Relaxed structures: NaN3

In NaN3, every Na atom was replaced by Li or K. Each began in the structure of NaN3, and the atoms and the lattice relaxed within its symmetry.

NaN3 (R-3m), relaxed in r2SCAN (VASP):
{"group": "R-3m", "cell": {"a": 3.589, "c": 15.263}, "sites": [["N", "3b", 0, 0, 0.5], ["N", "6c", 0, 0, 0.4228], ["Na", "3a", 0, 0, 0]]}

NaN3 (R-3m), relaxed in AM05 (Quantum ESPRESSO):
{"group": "R-3m", "cell": {"a": 3.731, "c": 15.331}, "sites": [["N", "3a", 0, 0, 0], ["N", "6c", 0, 0, 0.0773], ["Na", "3b", 0, 0, 0.5]]}

LiN3 (R-3m), relaxed in AM05 (Quantum ESPRESSO):
{"group": "R-3m", "cell": {"a": 3.314, "c": 14.369}, "sites": [["Li", "3a", 0, 0, 0], ["N", "3b", 0, 0, 0.5], ["N", "6c", 0, 0, 0.4177]]}

KN3 (R-3m), relaxed in AM05 (Quantum ESPRESSO):
{"group": "R-3m", "cell": {"a": 4.245, "c": 16.216}, "sites": [["K", "3b", 0, 0, 0.5], ["N", "3a", 0, 0, 0], ["N", "6c", 0, 0, 0.0732]]}
